Relaxed structures: YNbO4

In YNbO4, one Nb atom in 4 was replaced by Sc or Cu. All runs used one cell of 24 atoms, in which the atoms and the lattice relaxed.

YNbO4 (C2/c), relaxed in SG4 (VASP):
{"group": "C2/c", "cell": {"a": 6.988, "b": 10.909, "c": 5.051, "beta": 131.22}, "sites": [["Nb", "4e", 0, 0.3953, 0.25], ["O", "8f", 0.1584, 0.2895, 0.1597], ["O", "8f", 0.246, 0.4686, 0.7084], ["Y", "4e", 0, 0.1294, 0.75]]}

Sc substituting for Nb in YNbO4 (C2/c), 1 in 4, spin-polarized, relaxed in HSE06 (our DFT code):
24
Lattice="0.1583 -5.4776 3.8553 0.1583 5.4776 3.8553 -7.026 0 0.015" pbc="T T T"
O -2.511 -0.306 0.795
Sc -4.352 0.915 0.973
O -6.192 -0.306 1.151
O -1.175 3.209 2.514
O -4.637 -2.332 2.59
Y -2.495 -1.351 2.865
Nb -5.968 -1.104 2.915
O -4.224 0.25 2.855
Y -6.05 4.126 2.936
O -0.865 0.39 3.04
O -3.908 3.146 3.211
O -0.344 -2.268 3.272
O -2.736 -3.099 4.416
O -6.31 2.285 4.45
O -5.919 -0.371 4.705
Y -0.68 -4.043 4.821
Nb -0.68 1.135 4.821
Y -4.193 1.37 4.828
O -2.468 -0.371 4.951
O -5.65 -3.099 5.24
O -2.076 2.285 5.206
O -0.495 0.39 6.601
Nb -2.419 -1.104 6.742
O -4.163 0.25 6.802

Sc substituting for Nb in YNbO4 (C2/c), 1 in 4, spin-polarized, relaxed in PBEsol (our DFT code):
24
Lattice="0.1442 -5.4169 3.8236 0.1442 5.4169 3.8236 -7.0292 0 0.0408" pbc="T T T"
O -2.501 -0.313 0.806
Sc -4.357 1.051 0.981
O -6.213 -0.313 1.156
O -1.174 3.145 2.543
O -4.622 -2.354 2.575
O -4.232 0.231 2.833
Y -2.518 -1.374 2.883
Nb -5.964 -1.105 2.886
Y -6.052 4.043 2.903
O -0.884 0.361 3.022
O -0.367 -2.272 3.202
O -3.948 3.063 3.212
O -2.713 -3.024 4.463
O -6.316 2.289 4.452
O -5.939 -0.333 4.675
Y -0.698 -3.983 4.785
Nb -0.698 1.127 4.785
Y -4.213 1.343 4.805
O -2.488 -0.333 4.935
O -5.713 -3.024 5.147
O -2.11 2.289 5.158
O -0.513 0.361 6.548
Nb -2.462 -1.105 6.724
O -4.194 0.231 6.777

Sc substituting for Nb in YNbO4 (C2/c), 1 in 4, spin-polarized, relaxed in r2SCAN (our DFT code):
24
Lattice="0.1493 -5.4726 3.8473 0.1493 5.4726 3.8473 -7.0628 0 0.0328" pbc="T T T"
O -2.519 -0.309 0.799
Sc -4.377 0.974 0.982
O -6.234 -0.309 1.165
O -1.188 3.191 2.524
O -4.651 -2.356 2.601
O -4.246 0.245 2.848
Y -2.516 -1.36 2.877
Nb -5.995 -1.117 2.915
Y -6.089 4.113 2.935
O -0.888 0.383 3.042
O -3.954 3.117 3.211
O -0.354 -2.282 3.255
O -2.742 -3.076 4.448
O -6.346 2.3 4.463
O -5.95 -0.361 4.703
Y -0.696 -4.041 4.813
Nb -0.696 1.149 4.813
Y -4.228 1.363 4.83
O -2.505 -0.361 4.956
O -5.713 -3.076 5.211
O -2.109 2.3 5.196
O -0.504 0.383 6.584
Nb -2.46 -1.117 6.745
O -4.209 0.245 6.811

Cu substituting for Nb in YNbO4 (C2/c), 1 in 4, relaxed in HSE06 (our DFT code):
24
Lattice="0.2123 -5.4365 3.8593 0.2123 5.4365 3.8593 -6.8399 0 -0.0925" pbc="T T T"
O -2.525 -0.337 0.83
Cu -4.222 0.866 0.907
O -5.919 -0.337 0.984
O -4.483 -2.231 2.427
O -1.028 3.19 2.471
O -4.141 0.425 2.722
Nb -5.822 -1.058 2.811
Y -5.774 3.992 2.777
Y -2.457 -1.444 2.897
O -0.748 0.347 3.026
O -3.749 3.205 3.247
O -0.364 -2.247 3.295
O -6.09 2.298 4.388
O -2.734 -3.256 4.506
O -5.619 -0.356 4.609
Y -0.59 -4.028 4.813
Nb -0.59 1.097 4.813
Y -4.01 1.47 4.766
O -2.4 -0.356 4.923
O -5.285 -3.256 5.027
O -1.929 2.298 5.145
O -0.432 0.347 6.599
Nb -2.197 -1.058 6.722
O -3.878 0.425 6.81

Cu substituting for Nb in YNbO4 (C2/c), 1 in 4, relaxed in PBEsol (our DFT code):
24
Lattice="0.2117 -5.3995 3.8614 0.2117 5.3995 3.8614 -6.8206 0 -0.0926" pbc="T T T"
O -2.542 -0.318 0.846
Cu -4.21 0.886 0.907
O -5.878 -0.318 0.969
O -4.475 -2.255 2.429
O -1.014 3.151 2.473
Nb -5.807 -1.049 2.805
O -4.142 0.394 2.752
Y -5.744 3.946 2.758
Y -2.464 -1.454 2.918
O -0.748 0.337 3.017
O -3.734 3.144 3.247
O -0.373 -2.249 3.296
O -6.069 2.311 4.394
O -2.7 -3.198 4.49
O -5.612 -0.341 4.616
Y -0.588 -3.983 4.815
Nb -0.588 1.086 4.815
Y -3.998 1.454 4.769
O -2.385 -0.341 4.922
O -5.296 -3.198 5.048
O -1.927 2.311 5.144
O -0.428 0.337 6.613
Nb -2.19 -1.049 6.732
O -3.854 0.394 6.785

Cu substituting for Nb in YNbO4 (C2/c), 1 in 4, relaxed in r2SCAN (our DFT code):
24
Lattice="0.2129 -5.4339 3.8705 0.2129 5.4339 3.8705 -6.8663 0 -0.0923" pbc="T T T"
O -2.549 -0.328 0.838
Cu -4.238 0.887 0.91
O -5.927 -0.328 0.982
O -4.5 -2.252 2.435
O -1.026 3.177 2.484
O -4.158 0.413 2.743
Nb -5.844 -1.065 2.815
Y -5.788 3.98 2.771
Y -2.476 -1.453 2.92
O -0.755 0.346 3.035
O -0.372 -2.257 3.298
O -3.763 3.182 3.255
O -6.109 2.315 4.407
O -2.73 -3.234 4.512
O -5.639 -0.354 4.62
Y -0.592 -4.016 4.827
Nb -0.592 1.105 4.827
Y -4.025 1.463 4.78
O -2.411 -0.354 4.941
O -5.321 -3.234 5.049
O -1.942 2.315 5.154
O -0.429 0.346 6.618
Nb -2.207 -1.065 6.745
O -3.893 0.413 6.818

Cu substituting for Nb in YNbO4 (C2/c), 1 in 4, relaxed in SG4 (VASP):
24
Lattice="0.2133 -5.4027 3.8635 0.2133 5.4027 3.8635 -6.8175 0 -0.0956" pbc="T T T"
O -2.531 -0.32 0.844
Cu -4.208 0.887 0.906
O -5.885 -0.32 0.968
O -4.475 -2.256 2.426
O -1.014 3.156 2.472
Nb -5.804 -1.046 2.803
O -4.141 0.387 2.759
Y -5.739 3.948 2.759
Y -2.463 -1.454 2.917
O -0.747 0.339 3.02
O -3.727 3.147 3.25
O -0.371 -2.247 3.299
O -6.065 2.309 4.39
O -2.692 -3.195 4.485
O -5.61 -0.342 4.615
Y -0.586 -3.984 4.817
Nb -0.586 1.083 4.817
Y -3.994 1.456 4.77
O -2.379 -0.342 4.924
O -5.297 -3.195 5.054
O -1.924 2.309 5.149
O -0.424 0.339 6.615
Nb -2.185 -1.046 6.737
O -3.848 0.387 6.78
